Crystal record: Al4C2Ge (R3m)

This crystal was modelled from Al4C2Si (R3m; itself made from Al4C3 by substitution) by replacing Si by Ge.

Method
The DFT code relaxed the cell in PBE, with the DFT code's soft PAW datasets, plane waves to 420 eV, Gaussian smearing of 0.1 eV. A copy was also relaxed with the machine-learned potential PET-MAD-S 1.6 and r2SCAN.

Computing times, on virtual CPUs of a shared Intel Xeon (Granite Rapids) server
Method | k-points | One run
PBE | 12×12×12 | 1.7 min on 1 CPU
r2SCAN | 12×12×12 | 3 min on 1 CPU
PET-MAD-S 1.6 | n/a | under 1 s on 1 CPU
One run is the wall time to compute the 7-atom cell from scratch, at fixed geometry with those k-points, plus any analysis of its bands, orbitals and charges, which differs between methods.

A machine-learned potential finds that this structure, once disturbed, distorts and gains at least 63 meV per atom. The density of states is a broadened average over interpolated bands, and can be 20% or more from the value at the Fermi level itself. The formation energy's elemental references include diamond-cubic C.

Structure
The crystal is trigonal (R3m). Its primitive cell in JSON:
{"lattice_angstrom": [[1.6135, 0.9316, 11.4046], [-1.6135, 0.9316, 11.4046], [0.0, -1.8632, 11.4046]], "species": ["C", "C", "Al", "Al", "Al", "Al", "Ge"], "fractional": [[0.7676, 0.7676, 0.7676], [0.0149, 0.0149, 0.0149], [0.8376, 0.8376, 0.8376], [0.1101, 0.1101, 0.1101], [0.7103, 0.7103, 0.7103], [0.3174, 0.3174, 0.3174], [0.2421, 0.2421, 0.2421]]}

Stability
At 0 K, PET-MAD-S 1.6 finds almost no stiffness against one strain. In PBE it is unstable against its elements.

Properties
Method | Formation energy (eV/atom) | Volume per atom (Å³) | Density of states at E_F (states/eV per atom)
PBE | 0.120 | 14.69 | 0.25
PET-MAD-S 1.6 | 0.078 | 13.99 | n/a
r2SCAN | 0.097 | 14.34 | 0.23

It has no band gap in PBE, and the states at the Fermi level are mainly Al p, Ge p and Al s.